Relaxed structures: TaVC

In TaVC, one V atom in 8 was replaced by Zr or Mo. All runs used one cell of 24 atoms, in which the atoms and the lattice relaxed.

Zr substituting for V in TaVC (P-3m1), 1 in 8, relaxed in r2SCAN (VASP):
{"group": "P3m1", "cell": {"a": 6.081, "c": 9.581}, "sites": [["C", "1c", "2/3", "1/3", 0.5014], ["C", "1c", "2/3", "1/3", 0.9947], ["C", "3d", 0.167, 0.3339, 0.9973], ["C", "3d", 0.1727, 0.3454, 0.5076], ["Ta", "1a", 0, 0, 0.8634], ["Ta", "1b", "1/3", "2/3", 0.1386], ["Ta", "3d", 0.0015, 0.5008, 0.8634], ["Ta", "3d", 0.3376, 0.1688, 0.1276], ["V", "1b", "1/3", "2/3", 0.6215], ["V", "3d", 0.3357, 0.1679, 0.6194], ["V", "3d", 0.5001, 0.0002, 0.3873], ["Zr", "1a", 0, 0, 0.3726]]}

Zr substituting for V in TaVC (P-3m1), 1 in 8, relaxed in PBEsol (Quantum ESPRESSO):
{"group": "P3m1", "cell": {"a": 6.041, "c": 9.51}, "sites": [["C", "1c", "2/3", "1/3", 0.5016], ["C", "1c", "2/3", "1/3", 0.9942], ["C", "3d", 0.167, 0.334, 0.9976], ["C", "3d", 0.1724, 0.3448, 0.5073], ["Ta", "1a", 0, 0, 0.8638], ["Ta", "1b", "1/3", "2/3", 0.1384], ["Ta", "3d", 0.0017, 0.5009, 0.8631], ["Ta", "3d", 0.3384, 0.1692, 0.1279], ["V", "1b", "1/3", "2/3", 0.6214], ["V", "3d", 0.0002, 0.5001, 0.3887], ["V", "3d", 0.3355, 0.1677, 0.6182], ["Zr", "1a", 0, 0, 0.3722]]}

Mo substituting for V in TaVC (P-3m1), 1 in 8, relaxed in r2SCAN (VASP):
{"group": "P3m1", "cell": {"a": 6.063, "c": 9.43}, "sites": [["C", "1c", "2/3", "1/3", 0.5005], ["C", "1c", "2/3", "1/3", 0.9985], ["C", "3d", 0.1668, 0.3335, 0.9995], ["C", "3d", 0.1692, 0.3384, 0.5024], ["Mo", "1a", 0, 0, 0.3811], ["Ta", "1a", 0, 0, 0.8636], ["Ta", "1b", "1/3", "2/3", 0.1357], ["Ta", "3d", 0.0003, 0.5002, 0.8634], ["Ta", "3d", 0.3345, 0.1673, 0.1348], ["V", "1b", "1/3", "2/3", 0.617], ["V", "3d", 0.0005, 0.5002, 0.3846], ["V", "3d", 0.3347, 0.1674, 0.6164]]}

Mo substituting for V in TaVC (P-3m1), 1 in 8, relaxed in PBEsol (Quantum ESPRESSO):
{"group": "P3m1", "cell": {"a": 6.023, "c": 9.372}, "sites": [["C", "1c", "2/3", "1/3", 0.5003], ["C", "1c", "2/3", "1/3", 0.9986], ["C", "3d", 0.1668, 0.3335, 0.9995], ["C", "3d", 0.1691, 0.3382, 0.5023], ["Mo", "1a", 0, 0, 0.3818], ["Ta", "1a", 0, 0, 0.8637], ["Ta", "1b", "1/3", "2/3", 0.1359], ["Ta", "3d", 0.0003, 0.5001, 0.8635], ["Ta", "3d", 0.3345, 0.1672, 0.1348], ["V", "1b", "1/3", "2/3", 0.6163], ["V", "3d", 0.0006, 0.5003, 0.3854], ["V", "3d", 0.3348, 0.1674, 0.6155]]}
